Relaxed structures: PbTe

One point defect at a time was put into PbTe: Te vacancy; Pb vacancy. The perfect cell has 32 atoms. Its lattice was held, and the atoms relaxed.

A neutral Te vacancy in PbTe (Fm-3m), 32-atom cell, relaxed in PBEsol (VASP):
{"group": "R3m", "cell": {"a": 18.226, "c": 11.161}, "sites": [["Pb", "3a", 0, 0, 0.4937], ["Pb", "9b", 0.0901, 0.1801, 0.1764], ["Pb", "9b", 0.1341, 0.0671, 0.8405], ["Pb", "9b", 0.1668, 0.3336, 0.8287], ["Pb", "18c", 0.0832, 0.4102, 0.1641], ["Te", "9b", 0.0834, 0.1669, 0.6633], ["Te", "9b", 0.167, 0.334, 0.3399], ["Te", "9b", 0.1677, 0.0839, 0.3332], ["Te", "18c", 0.086, 0.4188, 0.6634]]}

A neutral Te vacancy in PbTe (Fm-3m), 32-atom cell, relaxed in PBE (CP2K):
{"group": "R3m", "cell": {"a": 18.624, "c": 11.405}, "sites": [["Pb", "3a", 0, 0, 0.4898], ["Pb", "9b", 0.0903, 0.1805, 0.1758], ["Pb", "9b", 0.1318, 0.0659, 0.8385], ["Pb", "9b", 0.1669, 0.3338, 0.8248], ["Pb", "18c", 0.0839, 0.4088, 0.1623], ["Te", "9b", 0.0016, 0.5008, 0.0048], ["Te", "9b", 0.0831, 0.1661, 0.6664], ["Te", "9b", 0.168, 0.084, 0.3358], ["Te", "18c", 0.0849, 0.4181, 0.6671]]}

A neutral Pb vacancy in PbTe (Fm-3m), 32-atom cell, spin-polarized, relaxed in PBEsol (VASP):
{"group": "Im-3m", "cell": {"a": 12.887}, "sites": [["Pb", "6b", 0, 0, 0.5], ["Pb", "24h", 0, 0.2478, 0.2478], ["Te", "8c", 0.25, 0.25, 0.25], ["Te", "12d", 0, 0.25, 0.5], ["Te", "12e", 0, 0, 0.2506]]}

A neutral Pb vacancy in PbTe (Fm-3m), 32-atom cell, spin-polarized, relaxed in PBE (CP2K):
{"group": "Im-3m", "cell": {"a": 13.169}, "sites": [["Pb", "6b", 0, 0, 0.5], ["Pb", "24h", 0, 0.248, 0.248], ["Te", "8c", 0.25, 0.25, 0.25], ["Te", "12d", 0, 0.25, 0.5], ["Te", "12e", 0, 0, 0.2521]]}
